Relaxed structures: AgCuS

One point defect at a time was put into AgCuS: Cu vacancy; S-on-Ag antisite. The perfect cell has 24 atoms. Its lattice was held, and the atoms relaxed.

A neutral Cu vacancy in AgCuS (Cmcm), 24-atom cell, relaxed in r2SCAN (VASP):
{"group": "Fmm2", "cell": {"a": 7.87, "b": 16.515, "c": 13.531}, "sites": [["Ag", "8c", 0, 0.1207, 0.8938], ["Ag", "8c", 0, 0.1219, 0.3973], ["Ag", "16e", 0.2164, 0.1192, 0.6463], ["Cu", "4a", 0, 0, 0.1214], ["Cu", "8b", 0.25, 0.25, 0.3993], ["Cu", "8c", 0, 0.245, 0.15], ["Cu", "8d", 0.2484, 0, 0.8774], ["S", "4a", 0, 0, 0.2932], ["S", "4a", 0, 0, 0.7894], ["S", "8b", 0.25, 0.25, 0.2318], ["S", "8c", 0, 0.248, 0.9828], ["S", "8d", 0.2488, 0, 0.5449]]}

A neutral Cu vacancy in AgCuS (Cmcm), 24-atom cell, relaxed in PBEsol (VASP):
{"group": "Fmm2", "cell": {"a": 7.813, "b": 16.094, "c": 13.449}, "sites": [["Ag", "8c", 0, 0.1212, 0.8909], ["Ag", "8c", 0, 0.1215, 0.3987], ["Ag", "16e", 0.215, 0.1192, 0.6465], ["Cu", "4a", 0, 0, 0.1206], ["Cu", "8b", 0.25, 0.25, 0.4012], ["Cu", "8c", 0, 0.2426, 0.1519], ["Cu", "8d", 0.2474, 0, 0.8754], ["S", "4a", 0, 0, 0.2919], ["S", "4a", 0, 0, 0.7849], ["S", "8b", 0.25, 0.25, 0.2339], ["S", "8c", 0, 0.2474, 0.985], ["S", "8d", 0.2484, 0, 0.5433]]}

A neutral S-on-Ag antisite in AgCuS (Cmcm), 24-atom cell, spin-polarized, relaxed in r2SCAN (VASP):
{"group": "C2/m", "cell": {"a": 13.531, "b": 7.87, "c": 10.675, "beta": 129.33}, "sites": [["Ag", "2b", 0, 0.5, 0], ["Ag", "4e", 0.25, 0.25, 0], ["Ag", "4h", 0, 0.2457, 0.5], ["Ag", "4i", 0.2149, 0.5, 0.4708], ["Cu", "4i", 0.088, 0.5, 0.7393], ["Cu", "4i", 0.1196, 0, 0.7517], ["Cu", "8j", 0.1184, 0.2169, 0.1922], ["S", "2a", 0, 0, 0], ["S", "4i", 0.2136, 0.5, 0.2464], ["S", "4i", 0.2407, 0.5, 0.7111], ["S", "8j", 0.027, 0.2411, 0.7515]]}

A neutral S-on-Ag antisite in AgCuS (Cmcm), 24-atom cell, spin-polarized, relaxed in PBEsol (VASP):
{"group": "C2/m", "cell": {"a": 13.449, "b": 7.813, "c": 10.487, "beta": 129.88}, "sites": [["Ag", "2b", 0, 0.5, 0], ["Ag", "4e", 0.25, 0.25, 0], ["Ag", "4h", 0, 0.2642, 0.5], ["Ag", "4i", 0.2003, 0.5, 0.4774], ["Cu", "4i", 0.0847, 0.5, 0.7488], ["Cu", "4i", 0.1228, 0, 0.7438], ["Cu", "8j", 0.1203, 0.2229, 0.1991], ["S", "2a", 0, 0, 0], ["S", "4i", 0.2135, 0.5, 0.2602], ["S", "4i", 0.2487, 0.5, 0.7368], ["S", "8j", 0.0262, 0.2339, 0.7511]]}
